Computed properties of GaAl4As4Sb (Imm2)

This crystal was modelled from InAl4As4Sb (Imm2; itself made from AlAs by substitution) by replacing In by Ga.

Method
The geometry is from r2SCAN (our DFT code, 500 eV cutoff) under symmetry constraints. Single-point runs followed with G0W0@r2SCAN (VASP).

Computing times, on virtual CPUs of a shared AMD EPYC server
Method | k-points | One run
r2SCAN (our DFT code) | 6×6×6 | 95 s on 1 CPU
HSE06 (VASP) | 4×4×4 | not given
DD-r2SCANH (VASP) | 4×4×4 | not given
G0W0@r2SCAN (VASP) | 3×3×3 | not given
evGW0@r2SCAN (VASP) | 2×2×2 | not given
One run is the wall time to compute the 10-atom cell from scratch, at fixed geometry with those k-points, plus any analysis of its bands, orbitals and charges, which differs between methods. One run of DD-r2SCANH (VASP) leaves out the run for its permittivity.

The G0W0@r2SCAN gap is rough, as its basis and k-mesh aren't fully converged. Spin-orbit coupling is left out of the properties listed below, though the crystal holds Sb. For the thermal conductivity, force constants were fitted to randomly displaced supercells, with k-meshes of their own, for the phonons' Boltzmann equation with three-phonon, four-phonon and isotope scattering. The crystal is perfect, ordered and at its 0 K volume, and conduction and scattering by electrons are left out. With r2SCAN or PBEsol, half of about 90 measured crystals came within a fifth and nine in ten within a factor of 2, not counting the softest and most anharmonic, for which no value is given. A random alloy can conduct several times less than an ordered one, and tens of times less if its masses differ widely. A learned potential lacks long-range dipole forces, and is typically 10 to 25% from DFT.

Properties
Method | Band gap (eV) | Formation energy (eV/atom) | Volume per atom (Å³) | Mean lattice thermal conductivity at 300 K (W/(m K))
r2SCAN | 1.45 | −0.500 | 24.10 | 35.7
G0W0@r2SCAN | 1.88 | n/a | n/a | n/a

In r2SCAN the valence edge is mainly Sb p and As p. The self-consistent evGW0@r2SCAN in the program VASP gives a band gap of 1.78 eV. PBEsol in our DFT code disagrees on the formation energy, giving −0.327 eV/atom.

Stability
At 0 K, r2SCAN finds no imaginary vibration at the zone centre.

Structure
data_GaAl4As4Sb
_symmetry_space_group_name_H-M 'Imm2'
_symmetry_Int_Tables_number 44
_cell_length_a 4.087
_cell_length_b 4.088
_cell_length_c 28.847
_cell_angle_alpha 90
_cell_angle_beta 90
_cell_angle_gamma 90
loop_
_atom_site_label
_atom_site_fract_x
_atom_site_fract_y
_atom_site_fract_z
Al1 0 0 0.4066
Al2 0 0 0.7935
Al3 0 0 0.1966
Al4 0 0 0.6
As1 0 0.5 0.4548
As2 0 0.5 0.245
As3 0.5 0 0.1483
As4 0 0.5 0.0519
Ga1 0 0 0.0034
Sb1 0.5 0 0.35